Relaxed structures: Zr4TiZn

Films of Zr4TiZn with (101) faces were cut to different thicknesses. Each has the bulk's composition, and bare surfaces. The in-plane lattice was held at the bulk's, and all atoms relaxed.

The (101) surface of Zr4TiZn (P4/mmm), 6.0 Å film, relaxed in r2SCAN (VASP):
12
Lattice="12.9782 0 0 0 3.143 0 0 0 18.0688" pbc="T T F"
Zr 2.422 1.572 6.516
Zr 8.328 0 6.804
Zn 5.747 1.572 7.022
Ti 11.876 0 7.586
Zr 3.85 0 8.57
Zr 9.803 1.572 8.965
Zr 0.982 1.572 9.104
Zr 6.935 0 9.499
Ti 11.888 0 10.483
Zn 5.038 1.572 11.047
Zr 2.457 0 11.265
Zr 8.364 1.572 11.553

The (101) surface of Zr4TiZn (P4/mmm), 6.0 Å film, relaxed in PBEsol (GPAW):
12
Lattice="12.9564 0 0 0 3.074 0 0 0 18.0688" pbc="T T F"
Zr 2.586 1.537 6.497
Zr 8.393 0 6.9
Zn 5.762 1.537 7.054
Ti 11.744 0 7.626
Zr 3.861 0 8.59
Zr 0.995 1.537 9.001
Zr 9.772 1.537 9.068
Zr 6.906 0 9.479
Ti 11.98 0 10.443
Zn 5.005 1.537 11.014
Zr 2.374 0 11.169
Zr 8.182 1.537 11.572

The (101) surface of Zr4TiZn (P4/mmm), 9.0 Å film, relaxed in r2SCAN (VASP):
18
Lattice="12.9782 0 0 0 3.143 0 0 0 21.0594" pbc="T T F"
Zr 8.196 0 6.536
Zr 1.85 1.572 6.68
Zn 5.754 1.572 7.23
Ti 12.37 0 7.662
Zr 3.631 0 8.515
Zr 9.887 1.572 8.49
Zr 7.204 0 9.351
Zr 1.001 1.572 9.599
Ti 11.516 0 10.53
Zn 5.027 1.572 10.53
Zr 9.053 1.572 11.46
Zr 2.85 0 11.708
Zr 6.424 0 12.544
Zr 0.167 1.572 12.569
Ti 10.663 0 13.398
Zn 4.301 1.572 13.83
Zr 8.205 1.572 14.379
Zr 1.858 0 14.524

The (101) surface of Zr4TiZn (P4/mmm), 9.0 Å film, relaxed in PBEsol (GPAW):
18
Lattice="12.9564 0 0 0 3.074 0 0 0 21.0594" pbc="T T F"
Zr 8.166 0 6.633
Zr 1.83 1.537 6.764
Zn 5.737 1.537 7.328
Ti 12.322 0 7.704
Zr 9.888 1.537 8.513
Zr 3.599 0 8.561
Zr 7.21 0 9.399
Zr 0.965 1.537 9.623
Ti 11.497 0 10.53
Zn 5.019 1.537 10.53
Zr 9.073 1.537 11.437
Zr 2.827 0 11.661
Zr 6.438 0 12.498
Zr 0.149 1.537 12.547
Ti 10.672 0 13.356
Zn 4.3 1.537 13.731
Zr 8.207 1.537 14.296
Zr 1.871 0 14.426

The (101) surface of Zr4TiZn (P4/mmm), 12.0 Å film, relaxed in r2SCAN (VASP):
24
Lattice="12.9782 0 0 0 3.143 0 0 0 24.05" pbc="T T F"
Zr 8.367 0 6.533
Zr 1.815 1.572 6.606
Zn 5.859 1.572 7.21
Ti 12.296 0 7.57
Zr 3.642 0 8.452
Zr 9.925 1.572 8.542
Zr 7.195 0 9.332
Zr 0.965 1.572 9.501
Zn 5.02 1.572 10.547
Ti 11.599 0 10.597
Zr 9.086 1.572 11.451
Zr 2.809 0 11.576
Zr 6.514 0 12.474
Zr 0.237 1.572 12.599
Ti 10.702 0 13.453
Zn 4.304 1.572 13.503
Zr 8.358 1.572 14.549
Zr 2.129 0 14.718
Zr 12.377 1.572 15.508
Zr 5.681 0 15.598
Ti 10.006 0 16.48
Zn 3.465 1.572 16.84
Zr 7.508 1.572 17.444
Zr 0.957 0 17.517

The (101) surface of Zr4TiZn (P4/mmm), 12.0 Å film, relaxed in PBEsol (GPAW):
24
Lattice="12.9564 0 0 0 3.074 0 0 0 24.05" pbc="T T F"
Zr 8.282 0 6.658
Zr 1.836 1.537 6.732
Zn 5.804 1.537 7.316
Ti 12.229 0 7.638
Zr 3.632 0 8.544
Zr 9.909 1.537 8.593
Zr 7.182 0 9.416
Zr 0.913 1.537 9.541
Ti 11.556 0 10.623
Zn 5.004 1.537 10.601
Zr 9.094 1.537 11.461
Zr 2.772 0 11.572
Zr 6.536 0 12.478
Zr 0.214 1.537 12.589
Ti 10.708 0 13.427
Zn 4.304 1.537 13.449
Zr 8.395 1.537 14.509
Zr 2.126 0 14.634
Zr 5.675 0 15.506
Zr 12.356 1.537 15.457
Ti 10.035 0 16.412
Zn 3.504 1.537 16.734
Zr 7.472 1.537 17.318
Zr 1.026 0 17.392
